Tetragonal Au4In3Sb from first principles

This crystal was modelled from Au4Sn3Sb (I4/mmm) by replacing Sn by In.

Method
The geometry is from r2SCAN (VASP, 450 eV cutoff) under symmetry constraints. Values from PBEsol (VASP) and the machine-learned potential PET-OMat-S follow a separate relaxation.

Computing times, on virtual CPUs of a shared AMD EPYC server
Method | k-points | One run
r2SCAN (VASP) | 10×10×10 | 4.1 min on 8 CPUs
PBEsol (VASP) | 10×10×10 | 3.2 min on 4 CPUs
PET-OMat-S | n/a | under 1 s on 1 CPU
One run is the wall time to compute the 8-atom cell from scratch, at fixed geometry with those k-points, plus any analysis of its bands, orbitals and charges, which differs between methods.

The density of states is a broadened average over interpolated bands, and can be 20% or more from the value at the Fermi level itself.

Properties
Formation energy (eV/atom): r2SCAN gives −0.175, PBEsol gives −0.118, PET-OMat-S gives −0.158
Volume per atom (Å³): r2SCAN gives 22.98, PBEsol gives 22.36, PET-OMat-S gives 23.78
Density of states at E_F (states/eV per atom): r2SCAN gives 0.39, PBEsol gives 0.41

It has no band gap in r2SCAN.

Stability
At 0 K, PET-OMat-S finds almost no stiffness against one strain.

Structure
data_Au4In3Sb
_symmetry_space_group_name_H-M 'I4/mmm'
_symmetry_Int_Tables_number 139
_cell_length_a 5.683
_cell_length_b 5.683
_cell_length_c 11.388
_cell_angle_alpha 90
_cell_angle_beta 90
_cell_angle_gamma 90
loop_
_atom_site_label
_atom_site_fract_x
_atom_site_fract_y
_atom_site_fract_z
In1 0 0 0
In2 0 0.5 0.25
Sb1 0 0 0.5
Au1 0 0.5 0
Au2 0 0 0.2471